Computed properties of Hf4ZnAlC2 (P-6m2)

This crystal was modelled from Hf4ZnAlN2 (P-6m2) by replacing N by C.

We optimised the atoms and lattice with plane-wave r2SCAN in our DFT code, keeping the symmetry. We then ran the hybrid HSE06 (our DFT code) and the hybrid HISS+SOC (our DFT code) on the result. For comparison we relaxed it with PBEsol (our DFT code).

Computing times, on virtual CPUs of a shared Intel Xeon server
Method | k-points | One run
r2SCAN (our DFT code) | 13×13×3 | 2.4 min on 1 CPU
r2SCAN (VASP) | 13×13×3 | not given
PBEsol (our DFT code) | 13×13×3 | 78 s on 1 CPU
SCAN+rVV10 (VASP) | 13×13×3 | not given
revTPSS (VASP) | 13×13×3 | not given
HSE06 (our DFT code) | 11×11×3 | 1.8 min on 8 CPUs
HISS+SOC (our DFT code) | 11×11×3 | 8 min on 16 CPUs
One run is the wall time to compute the 8-atom cell from scratch, at fixed geometry with those k-points, plus any analysis of its bands, orbitals and charges, which differs between methods.

The formation energy's elemental references include diamond-cubic C. HSE06 tends to make a metal's bands too wide and its moments too large, so a GGA is often nearer to measurement. HISS+SOC tends to make a metal's bands too wide and its moments too large, so a GGA is often nearer to measurement. HISS is a doubly range-separated hybrid on PBE, with exact exchange only at middle range. The density of states is a broadened average over interpolated bands, and can be 20% or more from the value at the Fermi level itself.

Formation energy (eV/atom): r2SCAN gives −0.715, PBEsol gives −0.648
Volume per atom (Å³): r2SCAN gives 16.42, PBEsol gives 16.11
Bulk modulus (GPa): PBEsol gives 138
Density of states at E_F (states/eV per atom): r2SCAN gives 0.46, HSE06 gives 0.35, PBEsol gives 0.56, HISS+SOC gives 0.32
Shear modulus (GPa): PBEsol gives 82
Debye temperature from elasticity (K): PBEsol gives 361
Highest phonon at Γ (cm⁻¹): PBEsol gives 601

It has no band gap in r2SCAN, and the states at the Fermi level are mainly Hf d. It has none in HSE06 or HISS+SOC either. The machine-learned potential SevenNet-0 disagrees on the shear modulus, giving 51 GPa.

At 0 K, the machine-learned potential SevenNet-0 finds no imaginary vibration in a supercell of 32 atoms.

The crystal is hexagonal (P-6m2). Its primitive cell in POSCAR format:
Hf4ZnAlC2
1.0
3.2605 0 0
-1.6303 2.8237 0
0 0 14.2716
C Al Zn Hf
2 1 1 4
Direct
0.6667 0.3333 0.2483
0.6667 0.3333 0.7517
0.3333 0.6667 0.5
0 0 0
0 0 0.3364
0 0 0.6636
0.3333 0.6667 0.1602
0.3333 0.6667 0.8398